NbWMo2Rh2 (Imm2)

NbWMo2Rh2 was built from NbWRu2Co2 (Imm2; itself made from NbCo2 by substitution) by replacing Co by Rh, then replacing Ru by Mo.

r2SCAN: meta-GGA DFT (our DFT code), gave the structure
HSE06: hybrid DFT (our DFT code), relaxed for itself
PBEsol: plane-wave DFT (our DFT code), relaxed for itself
SevenNet-l3i5: machine-learned potential, relaxed for itself

Computing times, on virtual CPUs of a shared AMD EPYC server
Method | k-points | One run
r2SCAN (our DFT code) | 11×11×11 | 2.5 min on 1 CPU
r2SCAN (VASP) | 11×11×11 | not given
PBEsol (our DFT code) | 11×11×11 | 1.8 min on 1 CPU
TM (VASP) | 11×11×11 | not given
r2SCAN+rVV10 (our DFT code) | 11×11×11 | 2.4 min on 2 CPUs
HSE06 (our DFT code) | 9×9×9 | 60 s on 8 CPUs
HSEsol (our DFT code) | 9×9×9 | 61 s on 8 CPUs
SevenNet-l3i5 | n/a | under 1 s on 1 CPU
One run is the wall time to compute the 6-atom cell from scratch, at fixed geometry with those k-points, plus any analysis of its bands, orbitals and charges, which differs between methods.

HSE06 tends to make a metal's bands too wide and its moments too large, so a GGA is often nearer to measurement. The density of states is a broadened average over interpolated bands, and can be 20% or more from the value at the Fermi level itself.

Orthorhombic, Imm2 (No. 44), with a = 4.976 Å, b = 5.232 Å, c = 7.251 Å
Rh 4d (0, 0.250, 0.628)
Nb 2a (0, 0, 0.992)
Mo 4c (0.250, 0, 0.377)
W 2b (0, 1/2, 0.248)

Property | Method and value
Formation energy (eV/atom) | r2SCAN gives 0.046, HSE06 gives 0.023, PBEsol gives 0.037, SevenNet-l3i5 gives −0.034
Volume per atom (Å³) | r2SCAN gives 15.73, HSE06 gives 15.50, PBEsol gives 15.48, SevenNet-l3i5 gives 16.11
Density of states at E_F (states/eV per atom) | r2SCAN gives 0.83, HSE06 gives 0.61, PBEsol gives 0.88
Highest phonon at Γ (cm⁻¹) | PBEsol gives 335, SevenNet-l3i5 gives 338

It has no band gap in r2SCAN, and the states at the Fermi level are mainly Mo d, Rh d and W d. It has none in HSE06 or HSEsol either.

At 0 K, PBEsol finds it unstable, with imaginary vibration at the zone centre (down to 59i cm⁻¹). In r2SCAN it is unstable against its elements.